Computed properties of MgIn2Se2S2 (P1)

This crystal was derived from MgIn2Se4 (I-4) by replacing 50% of the Se by S in an ordered pattern.

The geometry is from r2SCAN (our DFT code, 500 eV cutoff). Single-point runs followed with the hybrid HSE06 (our DFT code). Values from PBEsol (our DFT code) follow a separate relaxation.

Computing times, on virtual CPUs of a shared AMD EPYC server
Method | k-points | One run
r2SCAN (our DFT code) | 6×6×6 | 2.9 min on 1 CPU
PBEsol (our DFT code) | 6×6×6 | 93 s on 1 CPU
r2SCAN+D3(BJ) (our DFT code) | 6×6×6 | 1.9 min on 1 CPU
HLE17 (VASP) | 6×6×6 | not given
r2SCAN50 (VASP) | 4×4×4 | not given
HSE06 (our DFT code) | 4×4×4 | 96 s on 2 CPUs
One run is the wall time to compute the 7-atom cell from scratch, at fixed geometry with those k-points, plus any analysis of its bands, orbitals and charges, which differs between methods.

The formation energy's elemental references include the S8 molecule.

Property | r2SCAN | HSE06 | PBEsol
Band gap (eV) | 2.06 | 2.52 | 1.47
Formation energy (eV/atom) | −0.975 | n/a | −0.761
Volume per atom (Å³) | 27.21 | n/a | 26.33
Mean static permittivity | 8.4 | n/a | 9.4
Bulk modulus (GPa) | n/a | n/a | 29
Harmonic-mean electron mass (m_e) | 0.228 | n/a | 0.178

In r2SCAN the gap is direct; the valence edge is mainly Se p and S p. r2SCAN50 typically makes a semiconductor's gap 2.2 eV too wide. The hybrid r2SCAN50 in the program VASP disagrees on the band gap, giving 4.90 eV.

At 0 K, r2SCAN finds no imaginary vibration at the zone centre.

The crystal is triclinic (P1). Its primitive cell in JSON:
{"lattice_angstrom": [[-2.8806, 2.854, 5.6992], [2.8668, -2.9451, 5.7383], [2.8784, 2.9429, -5.7453]], "species": ["Mg", "S", "S", "Se", "Se", "In", "In"], "fractional": [[0.9895, 0.0013, 0.9924], [0.6295, 0.1329, 0.0142], [0.8752, 0.8867, 0.5101], [0.0942, 0.5994, 0.9647], [0.4048, 0.3672, 0.5008], [0.5061, 0.5029, 0.0074], [0.2507, 0.7596, 0.5103]]}